Computed properties of TaMoC2 (P-6)

TaMoC2 was built from TaNbC2 (P-6; itself made from TaN by substitution) by replacing Nb by Mo.

Structure relaxed by r2SCAN in our DFT code. Relaxed separately: PBEsol (our DFT code).

Computing times, on virtual CPUs of a shared AMD EPYC server
Method | k-points | One run
r2SCAN (our DFT code) | 7×7×5 | 47 s on 1 CPU
PBEsol (our DFT code) | 7×7×5 | 33 s on 1 CPU
SCAN (VASP) | 7×7×5 | not given
HSE06 (our DFT code) | 7×7×5 | 68 s on 6 CPUs
HISS (our DFT code) | 7×7×5 | 70 s on 6 CPUs
One run is the wall time to compute the 12-atom cell from scratch, at fixed geometry with those k-points, plus any analysis of its bands, orbitals and charges, which differs between methods.

The formation energy's elemental references include diamond-cubic C. The resistivity is only the part that phonons cause in a perfect, ordered crystal, by the Boltzmann equation with harmonic phonons and no thermal expansion. In tests, half of 74 compounds measured 1.1 to 2 times r2SCAN's value, or 1.2 to 2.1 times PBEsol's, in part from their defects. A quarter measured more, carbides often several times as much, and a few about a third less than was computed. Spin-orbit coupling is left out, and can matter with Ta: in tests with Ta, W, Re, Ir and Pt, leaving it out put the resistivity 4 to 36% low. With a mean free path under about 3 nm a real metal's resistivity begins to saturate. That is left out, and may be why PBEsol puts titanium's and vanadium's about 25% high. Vanadium's is 60% high in r2SCAN, which makes its coupling too strong. The mean over directions is the inverse of the mean conductivity, and is near a polycrystal's value.

The crystal is hexagonal (P-6). Its primitive cell in extended XYZ format, in Å:
12
Lattice="5.241 0 0 -2.6205 4.5388 0 0 0 5.8092" pbc="T T T"
C 2.081 0.016 4.386
C 1.594 2.729 4.386
C 4.187 1.794 4.386
C 2.081 0.016 1.423
C 1.594 2.729 1.423
C 4.187 1.794 1.423
Mo 0 3.026 0
Mo 2.62 1.513 0
Mo 2.62 1.513 2.905
Ta 0 0 4.351
Ta 0 0 1.458
Ta 0 3.026 2.905

At 0 K, r2SCAN finds no imaginary vibration in a supercell of 96 atoms.

Property | r2SCAN | PBEsol
Formation energy (eV/atom) | −0.060 | −0.016
Volume per atom (Å³) | 11.52 | 11.30
Resistivity from phonons at 300 K (mean over directions), in μΩ cm | 84.8 | 76.6
Bulk modulus (GPa) | n/a | 299

It has no band gap in r2SCAN, and the states at the Fermi level are mainly Mo d and Ta d. It has none in HSE06 or HISS either.